Relaxed structures: SiO2

A uniaxial stress strained SiO2 along [001]. Positive strain is tensile. The atoms and the rest of the lattice relaxed, so that the only stress is the imposed one.

SiO2 (Fd-3m), -2.4% uniaxial strain along [001], relaxed in PBE (Quantum ESPRESSO):
{"group": "I4_1/amd", "origin": 2, "cell": {"a": 5.33, "c": 7.286}, "sites": [["O", "8c", 0, 0, 0], ["Si", "4a", 0, 0.25, 0.875]]}

SiO2 (Fd-3m), -1.2% uniaxial strain along [001], relaxed in PBE (Quantum ESPRESSO):
{"group": "I4_1/amd", "origin": 2, "cell": {"a": 5.304, "c": 7.375}, "sites": [["O", "8c", 0, 0, 0], ["Si", "4a", 0, 0.25, 0.875]]}

SiO2 (Fd-3m), +1.2% uniaxial strain along [001], relaxed in PBE (Quantum ESPRESSO):
{"group": "I4_1/amd", "origin": 2, "cell": {"a": 5.253, "c": 7.555}, "sites": [["O", "8c", 0, 0, 0], ["Si", "4a", 0, 0.25, 0.875]]}

SiO2 (Fd-3m), +2.4% uniaxial strain along [001], relaxed in PBE (Quantum ESPRESSO):
{"group": "I4_1/amd", "origin": 2, "cell": {"a": 5.227, "c": 7.644}, "sites": [["O", "8c", 0, 0, 0], ["Si", "4a", 0, 0.25, 0.875]]}

SiO2 (Fd-3m), +2.4% uniaxial strain along [001], other dimensions held, relaxed in PBE (Quantum ESPRESSO):
{"group": "I4_1/amd", "origin": 2, "cell": {"a": 5.279, "c": 7.644}, "sites": [["O", "8c", 0, 0, 0], ["Si", "4a", 0, 0.25, 0.875]]}
